Crystal record: Sr2CaSO6 (Fm-3m)

Sr2CaSO6 was derived from Sr2CaTeO6 (P21/c) by replacing Te by S.

r2SCAN: meta-GGA DFT (VASP), gave the structure
HSE06@PBE: hybrid DFT (GPAW), at the r2SCAN geometry
PBEsol: plane-wave DFT (VASP), relaxed for itself
PET-MAD-S 1.6: machine-learned potential, relaxed for itself

Computing times, on virtual CPUs of a shared server
Method | k-points | One run
r2SCAN (VASP) | 5×4×3 | not given
r2SCAN (GPAW) | 5×4×3 | 15 min on 8 CPUs
PBEsol (VASP) | 5×4×3 | not given
mBJ (VASP) | 5×4×3 | not given
HSE06@PBE (GPAW) | 3×2×2 | 4.5 min on 6 CPUs
PET-MAD-S 1.6 | n/a | under 1 s on 1 CPU
One run is the wall time to compute the 20-atom cell from scratch, at fixed geometry with those k-points, plus any analysis of its bands, orbitals and charges, which differs between methods.

The formation energy's elemental references include the S8 molecule.

The crystal is cubic (Fm-3m). Its 20-atom cell in POSCAR format:
Sr2CaSO6
1.0
5.5261 0 -0.0103
0 5.5266 0
-5.5116 0 7.826
O Ca Sr S
12 2 4 2
Direct
0.715 0.5 0.715
0.285 0 0.785
0.285 0.5 0.285
0.715 0 0.215
0.715 0.715 0.5
0.285 0.215 0
0.285 0.285 0.5
0.715 0.785 0
0.715 0.215 0
0.285 0.715 0.5
0.285 0.785 0
0.715 0.285 0.5
0 0 0.5
0 0.5 0
0.75 0.5 0.25
0.25 0 0.25
0.75 0 0.75
0.25 0.5 0.75
0.5 0 0
0.5 0.5 0.5

Ca has 6 O at 2.23 Å; S has 6 O at 1.68 Å.

Band gap (eV): r2SCAN gives 4.47, HSE06@PBE gives 5.79, PBEsol gives 3.81
Formation energy (eV/atom): r2SCAN gives −2.488, PBEsol gives −2.397
Volume per atom (Å³): r2SCAN gives 11.93, PBEsol gives 11.77, PET-MAD-S 1.6 gives 11.82
Bulk modulus (GPa): PET-MAD-S 1.6 gives 141
Harmonic-mean electron mass (m_e): r2SCAN gives 0.540, PBEsol gives 0.527

In r2SCAN the valence edge is mainly O p; the conduction edge is mainly S s and O p.

At 0 K, PET-MAD-S 1.6 finds no imaginary vibration in a supercell of 80 atoms.